Relaxed structures: GeBi2Sb2Te7

In GeBi2Sb2Te7, every Sb atom was replaced by Ga or In. Each began in the structure of GeBi2Sb2Te7, and the atoms and the lattice relaxed within its symmetry.

GeBi2Ga2Te7 (P-3m1), held on the lattice of GeBi2Sb2Te7, relaxed in rev-vdW-DF2 (VASP):
{"group": "P-3m1", "cell": {"a": 4.347, "c": 23.812}, "sites": [["Bi", "2d", "1/3", "2/3", 0.0887], ["Ga", "2d", "1/3", "2/3", 0.3508], ["Ge", "1b", 0, 0, 0.5], ["Te", "1a", 0, 0, 0], ["Te", "2c", 0, 0, 0.2964], ["Te", "2d", "1/3", "2/3", 0.5677], ["Te", "2d", "1/3", "2/3", 0.8364]]}
